Relaxed structures: LiPF6

In strained LiPF6, one P atom in 4 was replaced by Ge, As or Sn. All runs used one cell of 32 atoms, in which the atoms and the lattice normal to the strained plane relaxed.

LiPF6 (R-3), under +3% of biaxial strain in the (0001) plane (on the ordered crystal's own axes), relaxed in PBE (VASP):
{"group": "R-3", "cell": {"a": 5.219, "c": 12.605}, "sites": [["F", "18f", 0.0443, 0.5776, 0.7415], ["Li", "3b", 0, 0, 0.5], ["P", "3a", 0, 0, 0]]}

Ge substituting for P in LiPF6 (R-3), under +3% of biaxial strain in the (0001) plane (on the ordered crystal's own axes), 1 in 4, spin-polarized, relaxed in PBE (VASP):
{"group": "R-3", "cell": {"a": 10.438, "c": 12.92}, "sites": [["F", "18f", 0.0222, 0.2315, 0.2611], ["F", "18f", 0.0235, 0.7326, 0.2598], ["F", "18f", 0.0538, 0.1615, 0.9188], ["F", "18f", 0.0645, 0.8751, 0.4068], ["Ge", "3a", 0, 0, 0], ["Li", "3b", 0, 0, 0.5], ["Li", "9d", 0, 0.5, 0.5], ["P", "9e", 0, 0.5, 0]]}

As substituting for P in LiPF6 (R-3), under +3% of biaxial strain in the (0001) plane (on the ordered crystal's own axes), 1 in 4, relaxed in PBE (VASP):
{"group": "R-3", "cell": {"a": 10.438, "c": 12.768}, "sites": [["As", "3a", 0, 0, 0], ["F", "18f", 0.0185, 0.7276, 0.2641], ["F", "18f", 0.0269, 0.232, 0.2558], ["F", "18f", 0.035, 0.1528, 0.9203], ["F", "18f", 0.0693, 0.8802, 0.4082], ["Li", "3b", 0, 0, 0.5], ["Li", "9d", 0, 0.5, 0.5], ["P", "9e", 0, 0.5, 0]]}

Sn substituting for P in LiPF6 (R-3), under +3% of biaxial strain in the (0001) plane (on the ordered crystal's own axes), 1 in 4, spin-polarized, relaxed in PBE (VASP):
{"group": "R-3", "cell": {"a": 10.438, "c": 13.28}, "sites": [["F", "18f", 0.0175, 0.7247, 0.2694], ["F", "18f", 0.0296, 0.2288, 0.2584], ["F", "18f", 0.0416, 0.1716, 0.9127], ["F", "18f", 0.0696, 0.8791, 0.4074], ["Li", "3b", 0, 0, 0.5], ["Li", "9d", 0, 0.5, 0.5], ["P", "9e", 0, 0.5, 0], ["Sn", "3a", 0, 0, 0]]}
